Relaxed structures from a DFT study of I on Ge's site in GeSi (F-43m)

They can include metastable forms and reference structures, such as a clean host or a free molecule. Learned potentials proposed many of the starting structures, and made any amorphous part.

A periodic cell (Ge63ISi64, charge +1), relaxed in r2SCAN:
128
Lattice="-11.0936 0 11.0936 0 11.0936 11.0936 -11.0936 11.0936 0" pbc="T T T"
Ge -2.809 2.812 0.035
Ge -5.542 5.543 0.008
Ge -8.273 8.274 0.036
I -11.089 11.096 0.017
Ge -2.815 0.032 2.824
Ge -5.549 2.778 2.783
Ge -0.026 2.818 2.822
Ge -8.31 5.54 2.783
Ge -2.775 5.554 2.782
Ge -11.057 8.274 2.822
Ge -5.538 8.316 2.781
Ge -8.272 11.063 2.822
Si -4.155 4.16 4.162
Si -6.927 6.932 4.165
Si -9.704 9.708 4.185
Si -12.475 12.479 4.185
Ge -5.543 0.005 5.549
Ge -8.311 2.779 5.543
Ge -2.776 8.316 5.543
Ge -11.094 16.639 5.549
Ge -2.775 2.779 5.555
Ge -11.086 5.543 5.551
Ge -5.543 5.544 5.551
Ge -13.861 8.322 5.553
Ge -8.312 8.316 5.555
Ge -11.091 11.094 5.567
Ge -5.543 11.091 5.55
Ge -8.317 13.866 5.554
Si -6.931 4.16 6.937
Si -9.705 6.933 6.937
Si -4.157 6.933 6.936
Si -12.479 9.702 6.945
Si -6.931 9.708 6.937
Si -15.249 12.478 6.936
Si -9.7 12.482 6.944
Si -12.475 15.251 6.936
Ge -8.269 0.034 8.278
Ge -11.056 2.812 8.285
Ge -5.537 2.779 8.317
Ge -13.861 5.545 8.325
Ge -8.312 5.555 8.318
Ge -16.633 8.322 8.326
Ge -11.087 8.32 8.325
Ge -5.55 8.316 8.318
Ge -0.029 8.273 8.279
Ge -13.863 11.098 8.324
Ge -8.317 11.091 8.325
Ge -2.809 11.062 8.285
Ge -11.094 13.866 8.324
Ge -5.542 13.865 8.325
Ge -13.869 16.633 8.318
Ge -8.318 16.637 8.326
Si -9.702 4.181 9.712
Si -12.479 6.937 9.707
Si -6.93 6.933 9.712
Si -15.241 9.703 9.707
Si -9.703 9.706 9.711
Si -4.176 9.706 9.711
Si -18 12.48 9.711
Si -12.475 12.478 9.711
Si -6.933 12.482 9.707
Si -9.7 15.245 9.707
Si -15.249 15.251 9.711
Si -12.476 18.002 9.71
Ge -8.271 2.818 11.067
Ge -11.089 5.563 11.098
Ge -13.862 8.32 11.1
Ge -8.318 8.321 11.094
Ge -2.814 8.273 11.064
Ge -16.619 11.095 11.097
Ge -11.089 11.094 11.097
Ge -5.557 11.093 11.098
Ge -13.862 13.866 11.093
Ge -8.318 13.865 11.099
Ge -16.637 16.638 11.093
Ge -11.09 16.624 11.097
Si -12.475 4.18 12.484
Si -15.249 6.933 12.481
Si -9.699 6.939 12.487
Si -18.002 9.708 12.481
Si -12.475 9.706 12.482
Si -6.936 9.702 12.486
Si -15.242 12.482 12.487
Si -9.703 12.477 12.483
Si -4.177 12.478 12.484
Si -12.479 15.245 12.487
Si -6.931 15.249 12.482
Si -18.007 15.267 12.492
Si -15.266 18.009 12.492
Si -9.703 18.002 12.484
Si -20.552 12.72 12.726
Si -12.736 20.536 12.744
Ge -11.093 8.321 13.869
Ge -13.861 11.09 13.87
Ge -8.318 11.095 13.87
Ge -16.632 13.866 13.87
Ge -11.087 13.864 13.87
Ge -19.41 16.643 13.87
Ge -13.862 16.637 13.87
Ge -16.641 19.413 13.87
Si -12.474 6.933 15.256
Si -15.249 9.708 15.255
Si -9.7 9.702 15.251
Si -18.008 12.488 15.272
Si -12.479 12.482 15.253
Si -6.931 12.476 15.255
Si -20.787 15.267 15.272
Si -15.249 15.252 15.259
Si -9.704 15.25 15.255
Si -18.022 18.024 15.258
Si -12.483 18.009 15.274
Si -15.265 20.79 15.272
Ge -11.09 11.093 16.63
Ge -13.862 13.865 16.645
Ge -16.634 16.641 16.646
Ge -19.411 19.414 16.64
Si -12.476 9.705 18.01
Si -15.261 12.483 18.019
Si -9.703 12.479 18.008
Si -18.021 15.252 18.031
Si -12.48 15.263 18.019
Si -20.788 18.01 18.014
Si -15.246 18.026 18.033
Si -18.007 20.79 18.015
Si -20.532 20.535 20.539
Si -12.697 12.7 20.581
Si -15.261 15.263 20.799
Si -18.006 18.009 20.796

A periodic cell (Ge63ISi64, charge -1), relaxed in r2SCAN:
128
Lattice="-11.0936 0 11.0936 0 11.0936 11.0936 -11.0936 11.0936 0" pbc="T T T"
Ge -8.287 8.286 0.028
Ge -2.789 2.789 0.067
Ge -2.802 0.007 2.803
Ge -5.548 2.775 2.775
Ge -0.069 2.792 2.792
Ge -8.312 5.531 2.782
Ge -2.779 5.559 2.78
Ge -11.067 8.286 2.808
Ge -8.306 11.052 2.79
Si -4.16 4.162 4.162
Si -6.935 6.941 4.158
Si -9.7 9.702 4.171
Si -12.485 12.471 4.176
Ge -5.546 0.005 5.548
Ge -8.321 2.775 5.548
Ge -5.547 5.554 5.547
Ge -13.865 8.306 5.559
Ge -8.313 8.323 5.56
Ge -11.088 11.091 5.558
Ge -13.867 13.868 5.55
Si -6.932 4.162 6.934
Si -9.704 6.933 6.922
Si -4.157 6.938 6.937
Si -12.475 9.699 6.939
Si -6.917 9.719 6.922
Si -15.251 12.486 6.938
Si -9.693 12.482 6.938
Si -12.47 15.258 6.929
Ge -8.292 0.006 8.295
Ge -11.027 2.791 8.306
Ge -8.315 5.559 8.316
Ge -16.63 8.306 8.323
Ge -11.088 8.309 8.322
Ge -5.558 8.319 8.316
Ge -0.026 8.283 8.288
Ge -2.78 11.039 8.317
Ge -13.868 11.089 8.32
Ge -8.317 11.082 8.32
Ge -16.638 13.868 8.322
Ge -11.096 13.859 8.317
Ge -13.874 16.624 8.315
Ge -8.311 16.624 8.316
Si -9.697 4.184 9.697
Si -12.485 6.93 9.702
Si -6.921 6.93 9.707
Si -15.249 9.698 9.712
Si -9.704 9.701 9.706
Si -4.172 9.697 9.704
Si -18.012 12.471 9.704
Si -12.479 12.475 9.709
Si -6.935 12.482 9.695
Si -9.699 15.238 9.703
Si -15.258 15.258 9.719
Si -12.478 17.999 9.71
Ge -8.303 2.794 11.026
Ge -11.092 5.554 11.097
Ge -13.866 8.309 11.101
Ge -8.32 8.31 11.089
Ge -2.807 8.283 11.07
I -22.179 11.098 11.097
Ge -16.63 11.091 11.101
Ge -11.091 11.087 11.097
Ge -5.557 11.09 11.09
Ge -13.871 13.859 11.093
Ge -8.313 13.858 11.098
Ge -16.639 16.644 11.111
Ge -11.093 16.612 11.096
Si -12.491 4.183 12.49
Si -15.267 6.932 12.483
Si -9.699 6.931 12.489
Si -18.017 9.704 12.487
Si -12.482 9.701 12.483
Si -6.935 9.695 12.479
Si -15.25 12.483 12.495
Si -9.703 12.476 12.485
Si -4.174 12.471 12.486
Si -18.036 15.229 12.471
Si -12.486 15.239 12.49
Si -6.926 15.259 12.472
Si -15.253 18.012 12.492
Si -9.708 18 12.48
Si -12.6 20.647 12.6
Si -20.119 13.185 13.162
Ge -16.629 8.324 13.875
Ge -11.099 8.31 13.869
Ge -13.869 11.082 13.871
Ge -8.316 11.087 13.871
Ge -16.658 13.853 13.872
Ge -11.09 13.859 13.875
Ge -19.421 16.613 13.862
Ge -13.873 16.625 13.878
Ge -16.648 19.398 13.87
Si -20.81 15.226 15.243
Si -18.032 18 15.249
Si -12.479 6.929 15.268
Si -15.266 9.72 15.271
Si -9.708 9.696 15.253
Si -18.03 12.449 15.252
Si -12.493 12.483 15.253
Si -6.936 12.486 15.254
Si -15.252 15.223 15.255
Si -9.716 15.259 15.261
Si -12.487 18.014 15.255
Si -15.263 20.772 15.267
Ge -13.872 8.319 16.63
Ge -16.634 11.12 16.65
Ge -11.098 11.091 16.63
Ge -19.41 13.853 16.625
Ge -22.169 16.642 16.642
Ge -16.639 16.618 16.643
Ge -11.107 16.647 16.642
Ge -19.412 19.398 16.634
Ge -13.867 13.857 16.661
Si -12.484 9.7 18.016
Si -15.233 12.455 18.048
Si -9.703 12.47 18.015
Si -18.027 15.224 18.029
Si -12.464 15.233 18.038
Si -20.79 18.011 18.028
Si -15.246 18.002 18.035
Si -18.015 20.773 18.017
Ge -16.622 13.856 19.415
Ge -13.859 16.614 19.423
Si -13.17 13.182 20.11
Si -20.681 20.645 20.681
Si -15.243 15.231 20.816
Si -18.026 18.014 20.794
Ge -16.64 16.645 22.173

A periodic cell (Ge63ISi64, charge -2, atomic moments summing to 0.5 μB), relaxed in r2SCAN:
128
Lattice="-11.0936 0 11.0936 0 11.0936 11.0936 -11.0936 11.0936 0" pbc="T T T"
Ge -2.821 0.062 2.829
Ge -5.543 2.763 2.786
Ge -5.573 8.333 2.766
Si -9.719 9.717 4.117
Si -4.156 4.162 4.167
Si -6.938 6.925 4.156
Si -12.455 12.503 4.162
Ge -8.328 8.333 5.521
Ge -11.098 11.075 5.54
Ge -8.313 13.821 5.524
Ge -11.09 16.568 5.503
Ge -8.314 2.764 5.553
Ge -5.541 5.551 5.554
Ge -2.754 8.33 5.585
Ge -5.543 11.088 5.551
Ge -13.868 13.857 5.552
Si -6.929 4.161 6.938
Si -9.704 6.934 6.917
Si -12.483 9.689 6.933
Si -6.92 9.686 6.933
Si -15.261 12.461 6.926
Si -9.705 12.456 6.929
Si -12.483 15.238 6.939
Si -4.143 6.925 6.952
Ge -8.263 0.059 8.273
Ge -8.305 5.576 8.312
Ge -11.09 8.308 8.32
Ge -5.511 8.33 8.341
Ge -13.872 11.078 8.316
Ge -8.309 11.076 8.32
Ge -11.091 13.848 8.319
Ge -5.513 13.826 8.322
Ge -16.637 13.857 8.32
Ge -13.846 16.636 8.343
Ge -8.299 16.582 8.307
Ge -11.099 2.763 8.377
Si -9.681 4.184 9.689
Si -12.478 6.923 9.71
Si -6.911 6.932 9.714
Si -15.255 9.691 9.706
Si -9.7 9.694 9.709
Si -4.109 9.72 9.728
Si -18.027 12.503 9.733
Si -12.48 12.462 9.706
Si -6.919 12.46 9.712
Si -15.25 15.238 9.705
Si -9.702 15.23 9.712
Si -12.46 18.039 9.726
Ge -13.814 2.764 11.089
Ge -8.368 2.764 11.107
Ge -11.09 5.54 11.098
Ge -13.868 8.309 11.098
Ge -8.311 8.31 11.101
Ge -16.649 11.077 11.091
Ge -11.089 11.081 11.099
Ge -5.532 11.079 11.107
Ge -13.868 13.848 11.096
Ge -8.309 13.848 11.1
Ge -16.685 16.569 11.099
Ge -11.089 16.624 11.098
Ge -5.493 16.567 11.1
Ge -13.987 19.283 11.128
I -11.07 20.938 11.098
Si -21.061 12.487 12.226
Si -12.499 4.185 12.506
Si -15.271 6.933 12.484
Si -9.7 6.922 12.488
Si -18.071 9.716 12.468
Si -12.479 9.694 12.488
Si -6.923 9.692 12.492
Si -15.257 12.457 12.482
Si -9.696 12.464 12.491
Si -4.153 12.504 12.464
Si -18.056 15.2 12.481
Si -12.476 15.23 12.485
Si -6.928 15.237 12.494
Si -15.325 17.919 12.506
Si -9.715 18.036 12.47
Si -12.898 20.404 12.908
Ge -19.568 11.156 13.714
Ge -11.082 2.767 13.824
Ge -13.876 5.577 13.884
Ge -11.087 8.311 13.877
Ge -13.868 11.076 13.879
Ge -8.307 11.079 13.881
Ge -16.664 13.821 13.874
Ge -11.089 13.847 13.879
Ge -19.41 16.617 13.871
Ge -13.88 16.583 13.889
Ge -8.33 16.636 13.857
Ge -16.633 19.389 13.874
Ge -11.119 19.28 13.996
Si -18.082 12.404 15.199
Si -20.799 15.202 15.226
Si -12.473 6.933 15.277
Si -15.254 9.685 15.267
Si -9.695 9.692 15.265
Si -12.475 12.459 15.269
Si -6.918 12.462 15.272
Si -15.264 15.194 15.271
Si -9.696 15.238 15.257
Si -12.497 17.918 15.334
Si -18.024 18.012 15.256
Si -15.245 20.789 15.255
Ge -16.637 16.616 16.644
Ge -19.407 19.388 16.648
Ge -13.865 19.386 16.642
Ge -16.636 22.14 16.645
Ge -11.082 11.077 16.658
Ge -13.866 13.826 16.674
Ge -11.089 16.569 16.694
Si -9.724 12.501 18.037
Si -18.009 15.194 18.017
Si -20.774 17.917 17.953
Si -15.248 18.011 18.032
Si -18.025 20.787 18.035
Si -12.46 9.718 18.081
Si -15.192 12.406 18.089
Si -12.471 15.202 18.066
Ge -22.152 19.279 19.291
Ge -13.862 16.619 19.419
Ge -16.637 19.387 19.417
Ge -13.708 11.159 19.575
Si -20.357 20.385 20.369
Si -15.215 15.203 20.81
Si -17.942 17.913 20.781
Si -12.22 12.483 21.065
Ge -19.277 19.273 22.161

A periodic cell (Ge63ISi64, atomic moments summing to 0.4 μB), relaxed in r2SCAN:
128
Lattice="-11.0936 0 11.0936 0 11.0936 11.0936 -11.0936 11.0936 0" pbc="T T T"
Ge -8.287 8.287 0.012
Ge -2.784 2.775 0.07
Ge -2.839 0.023 2.828
Ge -0.031 2.81 2.813
Ge -2.784 5.553 2.775
Ge -11.085 8.291 2.805
Ge -5.538 8.315 2.778
Ge -8.295 11.068 2.799
Si -4.17 4.162 4.156
Si -6.941 6.938 4.155
Si -9.713 9.705 4.173
Si -12.486 12.473 4.182
Ge -5.551 0.007 5.545
Ge -2.785 2.781 5.549
Ge -0.014 5.541 5.54
Ge -5.555 5.55 5.543
Ge -2.782 8.319 5.538
Ge -8.322 8.315 5.556
Ge -11.095 11.09 5.562
Ge -8.318 13.861 5.553
Si -6.94 4.161 6.928
Si -9.718 6.928 6.924
Si -4.168 6.937 6.929
Si -12.482 9.697 6.939
Si -6.935 9.714 6.921
Si -15.254 12.478 6.935
Si -9.704 12.478 6.941
Si -12.485 15.251 6.937
Ge -8.267 0.024 8.26
Ge -11.031 2.78 8.313
Ge -5.543 2.783 8.312
Ge -2.781 5.55 8.314
Ge -8.321 5.555 8.313
Ge -11.092 8.313 8.324
Ge -5.562 8.319 8.312
Ge -0.023 8.272 8.267
Ge -2.79 11.019 8.311
Ge -13.868 11.091 8.319
Ge -8.321 11.085 8.323
Ge -11.098 13.864 8.321
Ge -5.529 13.852 8.327
Ge -8.315 16.628 8.32
Si -9.699 4.176 9.705
Si -12.488 6.929 9.7
Si -6.939 6.933 9.699
Si -15.248 9.698 9.706
Si -9.71 9.702 9.706
Si -4.188 9.694 9.71
Si -18.002 12.475 9.703
Si -12.483 12.476 9.706
Si -6.942 12.485 9.699
Si -9.704 15.244 9.706
Si -15.252 15.253 9.707
Si -12.478 18.011 9.712
Ge -8.274 2.816 11.062
Ge -11.097 5.549 11.091
Ge -5.558 5.543 11.083
Ge -13.865 8.313 11.096
Ge -8.325 8.313 11.091
Ge -2.836 8.265 11.072
I -22.155 11.104 11.088
Ge -16.625 11.09 11.094
Ge -11.098 11.088 11.092
Ge -5.567 11.091 11.093
Ge -13.868 13.866 11.092
Ge -8.322 13.862 11.099
Ge -11.095 16.625 11.094
Si -12.483 4.175 12.489
Si -15.264 6.93 12.471
Si -9.71 6.929 12.48
Si -18.011 9.703 12.477
Si -12.483 9.703 12.48
Si -6.943 9.7 12.481
Si -15.248 12.479 12.485
Si -9.711 12.475 12.479
Si -4.189 12.476 12.488
Si -12.484 15.246 12.486
Si -18.007 15.26 12.493
Si -6.937 15.266 12.468
Si -15.278 17.993 12.495
Si -9.715 18.02 12.475
Si -20.62 12.67 12.648
Si -12.733 20.587 12.698
Ge -8.323 5.543 13.865
Ge -11.099 8.314 13.866
Ge -5.557 8.314 13.868
Ge -13.867 11.086 13.87
Ge -8.322 11.093 13.868
Ge -16.637 13.862 13.872
Ge -11.092 13.863 13.868
Ge -5.564 13.875 13.866
Ge -13.87 16.63 13.875
Ge -8.323 16.636 13.868
Si -9.709 9.701 15.248
Si -12.491 12.486 15.249
Si -12.491 6.933 15.25
Si -15.266 9.714 15.257
Si -18.027 12.483 15.255
Si -6.94 12.485 15.252
Si -15.244 15.234 15.264
Si -20.789 15.258 15.271
Si -9.722 15.265 15.254
Si -18.024 18.011 15.258
Si -12.49 18.017 15.262
Si -15.277 20.779 15.282
Ge -8.321 8.314 16.633
Ge -16.65 11.108 16.634
Ge -11.098 11.093 16.625
Ge -8.325 13.874 16.629
Ge -16.637 16.623 16.647
Ge -11.114 16.642 16.641
Ge -13.864 13.854 16.662
Ge -13.871 19.403 16.652
Si -12.48 9.699 18.006
Si -15.242 12.453 18.042
Si -9.704 12.478 18.004
Si -18.018 15.233 18.039
Si -12.463 15.23 18.042
Si -20.786 17.995 18.007
Si -15.244 18.004 18.039
Si -18.002 20.78 18.007
Ge -13.86 16.611 19.424
Ge -16.631 19.403 19.413
Si -13.173 13.162 20.112
Si -20.598 20.613 20.579
Si -15.238 15.225 20.82
Si -18.018 18.013 20.792
Ge -16.64 16.639 22.17

A periodic cell (Ge63ISi64, charge +2, atomic moments summing to 0.3 μB), relaxed in r2SCAN:
128
Lattice="-11.0936 0 11.0936 0 11.0936 11.0936 -11.0936 11.0936 0" pbc="T T T"
Ge -2.824 2.823 0.034
Ge -5.548 5.547 0.013
Ge -8.271 8.273 0.035
Ge -2.826 0.039 2.823
Ge -5.556 2.784 2.78
Ge -0.038 2.823 2.822
Ge -8.317 5.545 2.777
Ge -2.782 5.555 2.78
Ge -11.059 8.273 2.823
Ge -5.541 8.315 2.778
Ge -8.281 11.059 2.813
Si -4.163 4.163 4.161
Si -6.936 6.937 4.158
Si -9.71 9.71 4.186
Si -12.48 12.479 4.188
Ge -5.549 0.013 5.545
Ge -8.315 2.783 5.538
Ge -11.082 5.548 5.545
Ge -0.015 5.548 5.546
Ge -5.549 5.553 5.545
Ge -2.782 8.315 5.537
Ge -5.547 11.083 5.547
Ge -2.782 2.783 5.554
Ge -13.867 8.323 5.555
Ge -8.316 8.315 5.553
Ge -11.093 11.096 5.565
Ge -8.323 13.866 5.552
Si -6.933 4.163 6.931
Si -9.712 6.939 6.938
Si -4.161 6.936 6.932
Si -12.482 9.707 6.94
Si -6.939 9.71 6.936
Si -15.249 12.478 6.938
Si -9.704 12.483 6.94
Si -12.479 15.25 6.941
Ge -8.27 0.038 8.268
Ge -11.06 2.824 8.27
Ge -5.541 2.783 8.313
Ge -2.781 5.545 8.314
Ge -13.867 5.554 8.321
Ge -8.315 5.555 8.312
Ge -16.633 8.323 8.32
Ge -11.095 8.325 8.324
Ge -5.557 8.314 8.313
Ge -0.037 8.273 8.268
Ge -13.864 11.095 8.323
Ge -8.324 11.094 8.322
Ge -2.814 11.058 8.28
Ge -11.095 13.864 8.323
Ge -5.554 13.865 8.32
Ge -8.322 16.633 8.32
Si -9.71 4.188 9.707
Si -12.483 6.94 9.704
Si -6.941 6.939 9.709
Si -15.247 9.706 9.705
Si -9.709 9.71 9.707
Si -4.189 9.709 9.707
Si -18 12.479 9.708
Si -12.479 12.479 9.708
Si -6.941 12.483 9.703
Si -15.247 15.25 9.709
Si -9.705 15.246 9.704
Si -12.477 18.003 9.71
I -11.096 0.011 11.09
Ge -8.273 2.824 11.057
Ge -5.548 5.548 11.08
Ge -11.096 5.563 11.092
Ge -13.864 8.324 11.093
Ge -8.326 8.325 11.092
Ge -2.825 8.273 11.057
Ge -16.623 11.095 11.094
Ge -11.095 11.094 11.092
Ge -5.565 11.096 11.09
Ge -13.865 13.863 11.093
Ge -8.325 13.864 11.093
Ge -11.096 16.621 11.092
Si -12.481 4.187 12.478
Si -15.249 6.939 12.476
Si -9.707 6.94 12.479
Si -18.001 9.71 12.477
Si -12.48 9.71 12.478
Si -6.942 9.708 12.478
Si -15.248 12.483 12.483
Si -9.711 12.479 12.476
Si -4.19 12.481 12.477
Si -12.484 15.246 12.482
Si -18.007 15.276 12.493
Si -6.942 15.25 12.477
Si -15.276 18.007 12.495
Si -9.713 18.003 12.474
Si -20.587 12.707 12.694
Si -12.739 20.548 12.737
Ge -8.323 5.556 13.865
Ge -11.096 8.325 13.861
Ge -5.558 8.324 13.864
Ge -13.865 11.094 13.863
Ge -8.326 11.096 13.862
Ge -16.637 13.866 13.865
Ge -11.095 13.863 13.863
Ge -13.868 16.633 13.866
Si -12.478 6.939 15.246
Si -15.251 9.711 15.247
Si -9.709 9.708 15.245
Si -12.485 12.483 15.246
Si -6.941 12.479 15.247
Si -9.711 15.25 15.245
Si -18.011 12.493 15.27
Si -20.788 15.276 15.274
Si -15.257 15.252 15.254
Si -18.025 18.025 15.255
Si -12.497 18.006 15.274
Si -15.276 20.788 15.274
Ge -8.324 8.324 16.63
Ge -11.097 11.096 16.622
Ge -13.867 13.866 16.634
Ge -16.641 16.637 16.64
Si -12.481 9.709 17.999
Si -15.271 12.493 18.01
Si -9.71 12.48 17.997
Si -18.027 15.253 18.025
Si -12.495 15.275 18.004
Si -20.786 18.006 18.005
Si -15.257 18.024 18.024
Si -18.007 20.787 18.005
Si -20.544 20.549 20.541
Si -12.692 12.702 20.588
Si -15.277 15.275 20.785
Si -18.007 18.006 20.784

A periodic cell (Ge26ISi27, charge +1), relaxed in r2SCAN:
54
Lattice="-8.3202 0 8.3202 0 8.3202 8.3202 -8.3202 8.3202 0" pbc="T T T"
Ge -2.768 2.748 0.031
I -8.034 8.011 0.303
Ge -0.05 2.832 2.793
Ge -2.814 5.565 2.754
Ge -5.502 8.329 2.835
Si -4.197 4.185 4.139
Si -6.979 6.971 4.156
Si -9.739 9.726 4.155
Ge -2.812 2.794 5.525
Ge -0.047 5.516 5.487
Ge -5.584 5.565 5.52
Ge -8.354 8.349 5.544
Ge -8.308 2.75 5.561
Ge -2.772 8.286 5.565
Ge -5.555 11.093 5.558
Si -6.965 4.198 6.92
Si -4.204 6.942 6.928
Si -9.734 6.96 6.921
Si -12.505 9.725 6.914
Si -6.959 9.726 6.93
Si -9.733 12.485 6.921
Ge -5.545 2.832 8.284
Ge -2.851 5.511 8.286
Ge -8.349 5.572 8.306
Ge -11.116 8.348 8.299
Ge -5.583 8.324 8.31
Ge -8.348 11.105 8.308
Si -9.732 4.2 9.693
Si -6.957 6.943 9.699
Si -12.498 6.971 9.679
Si -9.728 9.724 9.693
Si -4.21 9.719 9.693
Si -12.499 12.479 9.725
Si -6.973 12.513 9.678
Si -15.05 9.958 9.923
Si -10.021 15.047 9.939
Ge -5.573 5.554 11.084
Ge -8.346 8.327 11.071
Ge -2.862 8.358 11.126
Ge -11.098 11.095 11.096
Ge -5.583 11.125 11.066
Ge -8.35 13.835 11.139
Si -6.96 9.724 12.44
Si -9.727 6.944 12.45
Si -12.455 9.737 12.518
Si -15.248 12.479 12.482
Si -9.73 12.461 12.513
Si -12.496 15.241 12.477
Ge -5.532 8.357 13.788
Ge -11.103 13.866 13.871
Si -15.042 15.06 14.969
Si -9.735 9.722 15.238
Si -12.454 12.456 15.247
Ge -13.828 13.832 16.624

A periodic cell (Ge26ISi27, charge -1), relaxed in r2SCAN:
54
Lattice="-8.3202 0 8.3202 0 8.3202 8.3202 -8.3202 8.3202 0" pbc="T T T"
Ge -2.756 2.723 0.051
Ge -2.851 0.023 2.841
Si -4.151 4.18 4.136
Si -6.942 6.942 4.119
Si -9.709 9.718 4.157
Ge -5.453 0.034 5.445
Ge -8.251 2.738 5.52
Ge -2.747 2.809 5.54
Ge -5.551 5.552 5.521
Ge -8.316 8.316 5.528
Ge -2.719 8.215 5.567
Ge -5.506 11.049 5.564
Si -6.927 4.16 6.906
Si -9.701 6.931 6.907
Si -4.166 6.915 6.933
Si -12.449 9.724 6.904
Si -6.936 9.707 6.925
Si -9.682 12.528 6.931
Ge -5.521 2.785 8.29
Ge -8.308 5.542 8.298
Ge -2.818 5.514 8.334
Ge -11.077 8.319 8.292
Ge -5.547 8.312 8.318
Ge -8.304 11.111 8.303
I -8.266 16.51 8.301
Si -9.695 4.157 9.685
Si -12.483 6.941 9.666
Si -6.906 6.905 9.705
Si -9.682 9.71 9.675
Si -4.184 9.715 9.723
Si -12.453 12.432 9.725
Si -6.949 12.569 9.663
Si -15.09 9.829 9.826
Si -9.974 15.162 9.908
Ge -8.313 2.772 11.085
Ge -11.082 5.55 11.057
Ge -13.806 8.31 11.12
Ge -8.292 8.311 11.064
Ge -11.046 11.05 11.102
Ge -5.564 11.146 11.052
Ge -13.834 13.836 11.098
Ge -8.358 13.88 11.078
Si -9.67 6.911 12.446
Si -6.895 9.716 12.43
Si -12.395 9.681 12.534
Si -15.204 12.428 12.476
Si -9.662 12.445 12.485
Si -12.443 15.213 12.499
Ge -16.594 13.83 13.797
Ge -11.058 13.808 13.871
Si -10.434 10.438 14.499
Si -14.987 15.13 14.95
Si -12.425 12.426 15.268
Ge -13.833 13.858 16.58

A periodic cell (Ge63ISi64, atomic moments summing to 0.4 μB), relaxed in r2SCAN:
128
Lattice="-11.0936 0 11.0936 0 11.0936 11.0936 -11.0936 11.0936 0" pbc="T T T"
Ge -2.782 2.781 0.017
I -10.798 10.757 0.285
Ge -2.836 0.035 2.829
Ge -5.553 2.772 2.784
Ge -0.03 2.811 2.808
Ge -8.32 5.548 2.771
Ge -2.772 5.548 2.781
Ge -11.095 8.256 2.843
Ge -5.539 8.315 2.775
Ge -8.252 11.083 2.839
Si -4.159 4.16 4.164
Si -6.933 6.935 4.159
Si -9.709 9.708 4.17
Si -12.482 12.481 4.18
Ge -8.309 2.772 5.54
Ge -5.544 5.549 5.549
Ge -2.764 8.308 5.547
Ge -8.318 8.316 5.551
Ge -11.094 11.088 5.56
Ge -5.52 11.082 5.572
Ge -13.872 13.866 5.559
Ge -8.306 13.851 5.557
Ge -11.075 16.618 5.551
Si -6.929 4.16 6.934
Si -9.706 6.927 6.932
Si -4.154 6.933 6.939
Si -12.483 9.699 6.939
Si -6.927 9.703 6.938
Si -15.254 12.473 6.931
Si -9.702 12.477 6.941
Si -12.477 15.252 6.936
Ge -8.264 0.036 8.257
Ge -11.076 2.78 8.312
Ge -13.859 5.534 8.327
Ge -8.311 5.549 8.321
Ge -11.087 8.314 8.322
Ge -5.547 8.309 8.327
Ge -0.013 8.266 8.267
Ge -13.866 11.091 8.32
Ge -8.314 11.086 8.325
Ge -2.766 11.069 8.325
Ge -5.53 13.85 8.33
Ge -16.626 13.867 8.314
Ge -11.093 13.863 8.323
Ge -13.865 16.632 8.322
Ge -8.305 16.623 8.327
Si -9.709 4.173 9.701
Si -12.478 6.933 9.708
Si -6.922 6.92 9.72
Si -15.247 9.698 9.703
Si -9.7 9.7 9.711
Si -4.168 9.705 9.711
Si -18.005 12.482 9.703
Si -12.477 12.476 9.709
Si -6.931 12.476 9.713
Si -9.701 15.246 9.708
Si -15.25 15.252 9.71
Si -12.475 18.014 9.711
Ge -8.281 2.814 11.061
Ge -11.089 5.55 11.097
Ge -19.339 8.252 11.093
Ge -13.865 8.314 11.099
Ge -8.313 8.309 11.097
Ge -2.827 8.266 11.078
Ge -16.625 11.088 11.091
Ge -11.088 11.086 11.098
Ge -5.552 11.083 11.102
Ge -13.863 13.863 11.093
Ge -8.315 13.864 11.1
Ge -16.635 16.619 11.111
Ge -11.088 16.629 11.098
Ge -5.524 16.612 11.095
Si -12.484 4.173 12.477
Si -15.253 6.926 12.48
Si -9.7 6.929 12.486
Si -18.014 9.708 12.477
Si -12.475 9.7 12.486
Si -6.931 9.696 12.49
Si -15.244 12.477 12.483
Si -9.701 12.477 12.485
Si -4.177 12.488 12.479
Si -18.013 15.247 12.495
Si -12.478 15.247 12.485
Si -6.929 15.255 12.484
Si -15.26 17.995 12.492
Si -9.71 18.032 12.476
Si -20.559 12.722 12.716
Si -12.778 20.544 12.767
Ge -11.089 8.309 13.874
Ge -13.862 11.086 13.872
Ge -8.313 11.088 13.873
Ge -16.627 13.853 13.879
Ge -11.086 13.864 13.871
Ge -19.411 16.627 13.869
Ge -13.858 16.625 13.88
Ge -16.63 19.402 13.87
Si -12.466 6.919 15.264
Si -15.247 9.701 15.261
Si -9.696 9.696 15.255
Si -17.983 12.476 15.295
Si -12.474 12.477 15.255
Si -6.922 12.468 15.264
Si -20.785 15.245 15.266
Si -15.243 15.241 15.265
Si -9.702 15.256 15.257
Si -18.026 18.023 15.254
Si -12.479 17.984 15.296
Si -15.259 20.789 15.271
Ge -11.084 11.084 16.634
Ge -16.636 16.632 16.644
Ge -19.41 19.401 16.649
Ge -13.862 19.399 16.645
Ge -16.632 22.157 16.647
Ge -13.856 13.851 16.656
Ge -11.091 16.613 16.661
Si -12.473 9.705 18.018
Si -15.236 12.462 18.043
Si -9.708 12.487 18.01
Si -18.014 15.24 18.036
Si -12.472 15.244 18.036
Si -20.786 17.994 18.019
Si -15.246 18.021 18.032
Si -18.009 20.788 18.021
Ge -16.633 19.398 19.418
Si -20.506 20.54 20.502
Si -12.573 12.588 20.709
Si -15.243 15.244 20.806
Si -17.981 17.982 20.8
